Relaxed structures: Co6NiCu3

The amount of Pd in Co6NiCu3 was varied, by putting it in place of one Cu atom (site 1 of 3) in cells of 30 and 20 atoms. In each cell the atoms and the lattice relaxed.

Co6NiCu3 (P3m1), spin-polarized, relaxed in r2SCAN+rVV10:
{"group": "P3m1", "cell": {"a": 2.465, "c": 20.57}, "sites": [["Co", "1a", 0, 0, 0.3442], ["Co", "1a", 0, 0, 0.5495], ["Co", "1a", 0, 0, 0.7546], ["Co", "1a", 0, 0, 0.9486], ["Co", "1c", "2/3", "1/3", 0.2495], ["Co", "1c", "2/3", "1/3", 0.8517], ["Cu", "1c", "2/3", "1/3", 0.0508], ["Cu", "1c", "2/3", "1/3", 0.4469], ["Cu", "1c", "2/3", "1/3", 0.652], ["Ni", "1a", 0, 0, 0.1522]]}

Co6NiCu3 (P3m1), spin-polarized, relaxed in HSE03:
{"group": "P3m1", "cell": {"a": 2.554, "c": 21.075}, "sites": [["Co", "1a", 0, 0, 0.3441], ["Co", "1a", 0, 0, 0.5487], ["Co", "1a", 0, 0, 0.7529], ["Co", "1a", 0, 0, 0.9495], ["Co", "1c", "2/3", "1/3", 0.2505], ["Co", "1c", "2/3", "1/3", 0.85], ["Cu", "1c", "2/3", "1/3", 0.0528], ["Cu", "1c", "2/3", "1/3", 0.4467], ["Cu", "1c", "2/3", "1/3", 0.6509], ["Ni", "1a", 0, 0, 0.1538]]}

Co6NiCu3 (P3m1), spin-polarized, relaxed in HSE06:
{"group": "P3m1", "cell": {"a": 2.555, "c": 21.073}, "sites": [["Co", "1a", 0, 0, 0.3442], ["Co", "1a", 0, 0, 0.5487], ["Co", "1a", 0, 0, 0.7527], ["Co", "1a", 0, 0, 0.9496], ["Co", "1c", "2/3", "1/3", 0.2505], ["Co", "1c", "2/3", "1/3", 0.85], ["Cu", "1c", "2/3", "1/3", 0.0529], ["Cu", "1c", "2/3", "1/3", 0.4468], ["Cu", "1c", "2/3", "1/3", 0.6508], ["Ni", "1a", 0, 0, 0.1538]]}

Pd substituting for Cu (site 1 of 3) in Co6NiCu3 (P3m1), 11.1% Pd, spin-polarized, relaxed in r2SCAN:
{"group": "P31m", "cell": {"a": 4.31, "c": 20.701}, "sites": [["Co", "1a", 0, 0, 0.2514], ["Co", "1a", 0, 0, 0.8504], ["Co", "2b", "1/3", "2/3", 0.2515], ["Co", "2b", "1/3", "2/3", 0.8492], ["Co", "3c", 0, 0.3329, 0.7534], ["Co", "3c", 0, 0.3334, 0.5495], ["Co", "3c", 0, 0.3336, 0.3455], ["Co", "3c", 0, 0.3394, 0.946], ["Cu", "1a", 0, 0, 0.4475], ["Cu", "1a", 0, 0, 0.6515], ["Cu", "2b", "1/3", "2/3", 0.0509], ["Cu", "2b", "1/3", "2/3", 0.4476], ["Cu", "2b", "1/3", "2/3", 0.6515], ["Ni", "3c", 0, 0.3361, 0.1548], ["Pd", "1a", 0, 0, 0.05]]}

Pd substituting for Cu (site 1 of 3) in Co6NiCu3 (P3m1), 11.1% Pd, spin-polarized, relaxed in PBEsol:
{"group": "P31m", "cell": {"a": 4.284, "c": 20.396}, "sites": [["Co", "1a", 0, 0, 0.2516], ["Co", "1a", 0, 0, 0.8497], ["Co", "2b", "1/3", "2/3", 0.2515], ["Co", "2b", "1/3", "2/3", 0.8492], ["Co", "3c", 0, 0.3331, 0.7536], ["Co", "3c", 0, 0.3334, 0.3459], ["Co", "3c", 0, 0.3334, 0.5499], ["Co", "3c", 0, 0.3375, 0.945], ["Cu", "1a", 0, 0, 0.4484], ["Cu", "1a", 0, 0, 0.6514], ["Cu", "2b", "1/3", "2/3", 0.0502], ["Cu", "2b", "1/3", "2/3", 0.4484], ["Cu", "2b", "1/3", "2/3", 0.6515], ["Ni", "3c", 0, 0.3344, 0.1548], ["Pd", "1a", 0, 0, 0.0494]]}

Pd substituting for Cu (site 1 of 3) in Co6NiCu3 (P3m1), 11.1% Pd, spin-polarized, relaxed in r2SCAN+rVV10:
{"group": "P31m", "cell": {"a": 4.294, "c": 20.615}, "sites": [["Co", "1a", 0, 0, 0.1496], ["Co", "1a", 0, 0, 0.7487], ["Co", "2b", "1/3", "2/3", 0.1508], ["Co", "2b", "1/3", "2/3", 0.7485], ["Co", "3c", 0, 0.6606, 0.0539], ["Co", "3c", 0, 0.6664, 0.6544], ["Co", "3c", 0, "2/3", 0.4504], ["Co", "3c", 0, 0.6671, 0.2467], ["Cu", "1a", 0, 0, 0.3486], ["Cu", "1a", 0, 0, 0.5525], ["Cu", "2b", "1/3", "2/3", 0.3486], ["Cu", "2b", "1/3", "2/3", 0.5523], ["Cu", "2b", "1/3", "2/3", 0.9491], ["Ni", "3c", 0, 0.6638, 0.8453], ["Pd", "1a", 0, 0, 0.95]]}

Pd substituting for Cu (site 1 of 3) in Co6NiCu3 (P3m1), 16.7% Pd, spin-polarized, relaxed in r2SCAN:
20
Lattice="2.4992 0 0 -1.2496 2.1644 0 0 0 41.3615" pbc="T T T"
Pd 1.25 0.721 1.026
Ni 0 0 3.282
Co 1.25 0.721 5.281
Co 0 0 7.223
Cu 1.25 0.721 9.335
Co 0 0 11.443
Cu 1.25 0.721 13.553
Co 0 0 15.66
Co 1.25 0.721 17.647
Co 0 0 19.628
Cu 1.25 0.721 21.73
Ni 0 0 23.813
Co 1.25 0.721 25.811
Co 0 0 27.752
Cu 1.25 0.721 29.863
Co 0 0 31.973
Cu 1.25 0.721 34.081
Co 0 0 36.188
Co 1.25 0.721 38.163
Co 0 0 40.162

Pd substituting for Cu (site 1 of 3) in Co6NiCu3 (P3m1), 16.7% Pd, spin-polarized, relaxed in PBEsol:
20
Lattice="2.4867 0 0 -1.2433 2.1535 0 0 0 40.6931" pbc="T T T"
Pd 1.243 0.718 1.007
Ni 0 0 3.241
Co 1.243 0.718 5.206
Co 0 0 7.124
Cu 1.243 0.718 9.206
Co 0 0 11.27
Cu 1.243 0.718 13.333
Co 0 0 15.409
Co 1.243 0.718 17.353
Co 0 0 19.293
Cu 1.243 0.718 21.362
Ni 0 0 23.422
Co 1.243 0.718 25.393
Co 0 0 27.311
Cu 1.243 0.718 29.392
Co 0 0 31.456
Cu 1.243 0.718 33.52
Co 0 0 35.597
Co 1.243 0.718 37.542
Co 0 0 39.492

Pd substituting for Cu (site 1 of 3) in Co6NiCu3 (P3m1), 16.7% Pd, spin-polarized, relaxed in r2SCAN+rVV10:
20
Lattice="2.4907 0 0 -1.2454 2.157 0 0 0 41.1843" pbc="T T T"
Pd 1.245 0.719 1.022
Ni 0 0 3.266
Co 1.245 0.719 5.258
Co 0 0 7.195
Cu 1.245 0.719 9.296
Co 0 0 11.394
Cu 1.245 0.719 13.492
Co 0 0 15.589
Co 1.245 0.719 17.57
Co 0 0 19.546
Cu 1.245 0.719 21.637
Ni 0 0 23.71
Co 1.245 0.719 25.701
Co 0 0 27.637
Cu 1.245 0.719 29.737
Co 0 0 31.836
Cu 1.245 0.719 33.934
Co 0 0 36.03
Co 1.245 0.719 38
Co 0 0 39.992

Pd substituting for Cu (site 1 of 3) in Co6NiCu3 (P3m1), 16.7% Pd, spin-polarized, relaxed in HSE03:
20
Lattice="2.5825 0 0 -1.2913 2.2365 0 0 0 42.1239" pbc="T T T"
Pd 1.291 0.746 1.057
Ni 0 0 3.315
Co 1.291 0.746 5.347
Co 0 0 7.31
Cu 1.291 0.746 9.466
Co 0 0 11.608
Cu 1.291 0.746 13.752
Co 0 0 15.885
Co 1.291 0.746 17.912
Co 0 0 20.011
Cu 1.291 0.746 22.184
Ni 0 0 24.297
Co 1.291 0.746 26.329
Co 0 0 28.291
Cu 1.291 0.746 30.444
Co 0 0 32.588
Cu 1.291 0.746 34.731
Co 0 0 36.867
Co 1.291 0.746 38.886
Co 0 0 40.956

Pd substituting for Cu (site 1 of 3) in Co6NiCu3 (P3m1), 16.7% Pd, spin-polarized, relaxed in HSE06:
20
Lattice="2.5875 0 0 -1.2938 2.2409 0 0 0 42.0645" pbc="T T T"
Pd 1.294 0.747 1.055
Ni 0 0 3.308
Co 1.294 0.747 5.342
Co 0 0 7.302
Cu 1.294 0.747 9.454
Co 0 0 11.59
Cu 1.294 0.747 13.731
Co 0 0 15.86
Co 1.294 0.747 17.879
Co 0 0 19.981
Cu 1.294 0.747 22.154
Ni 0 0 24.265
Co 1.294 0.747 26.299
Co 0 0 28.257
Cu 1.294 0.747 30.405
Co 0 0 32.543
Cu 1.294 0.747 34.681
Co 0 0 36.813
Co 1.294 0.747 38.826
Co 0 0 40.898
